Relaxed structures: CoCl2

The crystal structure of CoCl2 was changed from R-3m to fluorite or octahedral (1T). The composition was held, and the atoms and the lattice relaxed within each structure's symmetry.

CoCl2 (R-3m), spin-polarized, relaxed in SCAN+rVV10 (VASP):
{"group": "R-3m", "cell": {"a": 3.529, "c": 17.076}, "sites": [["Cl", "6c", 0, 0, 0.256], ["Co", "3a", 0, 0, 0]]}

CoCl2 (R-3m), spin-polarized, relaxed in optB88-vdW (SIESTA):
{"group": "R-3m", "cell": {"a": 3.514, "c": 17.255}, "sites": [["Cl", "6c", 0, 0, 0.2544], ["Co", "3a", 0, 0, 0]]}

CoCl2 (Fm-3m), spin-polarized, not the ground state, unstable to distortion according to a learned potential, relaxed in r2SCAN+rVV10 (VASP):
{"group": "Fm-3m", "cell": {"a": 6.076}, "sites": [["Cl", "8c", 0.25, 0.25, 0.25], ["Co", "4a", 0, 0, 0]]}

CoCl2 (Fm-3m), spin-polarized, not the ground state, unstable to distortion according to a learned potential, relaxed in rev-vdW-DF2 (VASP):
{"group": "Fm-3m", "cell": {"a": 6.043}, "sites": [["Cl", "8c", 0.25, 0.25, 0.25], ["Co", "4a", 0, 0, 0]]}

CoCl2 (Fm-3m), spin-polarized, not the ground state, unstable to distortion according to a learned potential, relaxed in LDA (GPAW):
{"group": "Fm-3m", "cell": {"a": 5.874}, "sites": [["Cl", "8c", 0.25, 0.25, 0.25], ["Co", "4a", 0, 0, 0]]}

CoCl2 (Fm-3m), spin-polarized, not the ground state, unstable to distortion according to a learned potential, relaxed in optB88-vdW (SIESTA):
{"group": "Fm-3m", "cell": {"a": 6.117}, "sites": [["Cl", "8c", 0.25, 0.25, 0.25], ["Co", "4a", 0, 0, 0]]}

CoCl2 (P-3m1), spin-polarized, relaxed in r2SCAN+rVV10 (VASP):
{"group": "P-3m1", "cell": {"a": 3.519, "c": 5.672}, "sites": [["Cl", "2d", "1/3", "2/3", 0.2336], ["Co", "1a", 0, 0, 0]]}

CoCl2 (P-3m1), spin-polarized, relaxed in LDA (GPAW):
{"group": "P-3m1", "cell": {"a": 3.358, "c": 5.589}, "sites": [["Cl", "2d", "1/3", "2/3", 0.2388], ["Co", "1a", 0, 0, 0]]}

CoCl2 (P-3m1), spin-polarized, relaxed in SCAN+rVV10 (VASP):
{"group": "P-3m1", "cell": {"a": 3.528, "c": 5.691}, "sites": [["Cl", "2d", "1/3", "2/3", 0.2322], ["Co", "1a", 0, 0, 0]]}

CoCl2 (P-3m1), spin-polarized, relaxed in optB88-vdW (SIESTA):
{"group": "P-3m1", "cell": {"a": 3.517, "c": 5.71}, "sites": [["Cl", "2d", "1/3", "2/3", 0.2382], ["Co", "1a", 0, 0, 0]]}
